Relaxed structures: ZrSnS4

Hydrostatic pressure was applied to ZrSnS4. The atoms and the lattice relaxed at each pressure.

ZrSnS4 (P-4m2), at 1 GPa, relaxed in PBEsol (VASP):
{"group": "P-4m2", "cell": {"a": 4.337, "c": 6.625}, "sites": [["S", "2g", 0, 0.5, 0.3206], ["S", "2g", 0, 0.5, 0.801], ["Sn", "1a", 0, 0, 0], ["Zr", "1c", 0.5, 0.5, 0.5]]}

ZrSnS4 (P-4m2), at 2 GPa, relaxed in PBEsol (VASP):
{"group": "P-4m2", "cell": {"a": 4.324, "c": 6.584}, "sites": [["S", "2g", 0, 0.5, 0.3192], ["S", "2g", 0, 0.5, 0.8001], ["Sn", "1a", 0, 0, 0], ["Zr", "1c", 0.5, 0.5, 0.5]]}

ZrSnS4 (P-4m2), at 4 GPa, relaxed in PBEsol (VASP):
{"group": "P-4m2", "cell": {"a": 4.301, "c": 6.514}, "sites": [["S", "2g", 0, 0.5, 0.3167], ["S", "2g", 0, 0.5, 0.7984], ["Sn", "1a", 0, 0, 0], ["Zr", "1c", 0.5, 0.5, 0.5]]}
